Relaxed structures: HfMoN2

Shear strain was applied to HfMoN2 between [11-20] and [0001]. The strain is the decrease of the right angle between them, in hundredths of a radian. Only the atoms relaxed in the strained cells.

HfMoN2 (P-6m2), +0.75% shear strain between [11-20] and [0001], relaxed in PBEsol (VASP):
{"group": "C2", "cell": {"a": 2.927, "b": 5.071, "c": 5.769, "beta": 90.43}, "sites": [["Hf", "2b", 0, 0.6666, 0.5], ["Mo", "2a", 0, 0.6667, 0], ["N", "4c", 0.0007, 0.3333, 0.2318]]}

HfMoN2 (P-6m2), +1.5% shear strain between [11-20] and [0001], relaxed in PBEsol (VASP):
{"group": "C2", "cell": {"a": 2.928, "b": 5.071, "c": 5.769, "beta": 90.86}, "sites": [["Hf", "2b", 0, 0.6666, 0.5], ["Mo", "2a", 0, 0.6667, 0], ["N", "4c", 0.0015, 0.3334, 0.2318]]}

HfMoN2 (P-6m2), +2.25% shear strain between [11-20] and [0001], relaxed in PBEsol (VASP):
{"group": "C2", "cell": {"a": 2.928, "b": 5.071, "c": 5.769, "beta": 91.29}, "sites": [["Hf", "2b", 0, 0.6664, 0.5], ["Mo", "2a", 0, "2/3", 0], ["N", "4c", 0.0022, 0.3334, 0.2318]]}
